Relaxed structures: HfO2

Biaxial strain was applied to HfO2 in the (010) plane. Positive strain is tensile. The atoms and the rest of the lattice relaxed, so that the only stress is the imposed one.

HfO2 (P21/c), -1% biaxial strain in the (010) plane, relaxed in PBEsol (Quantum ESPRESSO):
{"group": "P2_1/c", "cell": {"a": 5.048, "b": 5.214, "c": 5.213, "beta": 99.59}, "sites": [["Hf", "4e", 0.2778, 0.0425, 0.208], ["O", "4e", 0.0763, 0.1527, 0.8317], ["O", "4e", 0.4452, 0.7405, 0.9827]]}

HfO2 (P21/c), -0.5% biaxial strain in the (010) plane, relaxed in PBEsol (Quantum ESPRESSO):
{"group": "P2_1/c", "cell": {"a": 5.074, "b": 5.194, "c": 5.239, "beta": 99.59}, "sites": [["Hf", "4e", 0.2774, 0.0424, 0.2077], ["O", "4e", 0.074, 0.1573, 0.8361], ["O", "4e", 0.4462, 0.7411, 0.9817]]}

HfO2 (P21/c), +0.5% biaxial strain in the (010) plane, relaxed in PBEsol (Quantum ESPRESSO):
{"group": "P2_1/c", "cell": {"a": 5.125, "b": 5.154, "c": 5.292, "beta": 99.59}, "sites": [["Hf", "4e", 0.2764, 0.042, 0.2074], ["O", "4e", 0.0688, 0.1684, 0.8459], ["O", "4e", 0.4485, 0.7426, 0.9795]]}

HfO2 (P21/c), +1% biaxial strain in the (010) plane, relaxed in PBEsol (Quantum ESPRESSO):
{"group": "P2_1/c", "cell": {"a": 5.15, "b": 5.131, "c": 5.318, "beta": 99.59}, "sites": [["Hf", "4e", 0.2757, 0.0417, 0.2073], ["O", "4e", 0.0662, 0.1742, 0.851], ["O", "4e", 0.4497, 0.7435, 0.9782]]}

HfO2 (P21/c), +1% biaxial strain in the (010) plane, other dimensions held, relaxed in PBEsol (Quantum ESPRESSO):
{"group": "P2_1/c", "cell": {"a": 5.15, "b": 5.174, "c": 5.318, "beta": 99.59}, "sites": [["Hf", "4e", 0.2758, 0.0423, 0.2075], ["O", "4e", 0.0671, 0.1717, 0.8491], ["O", "4e", 0.45, 0.743, 0.9781]]}
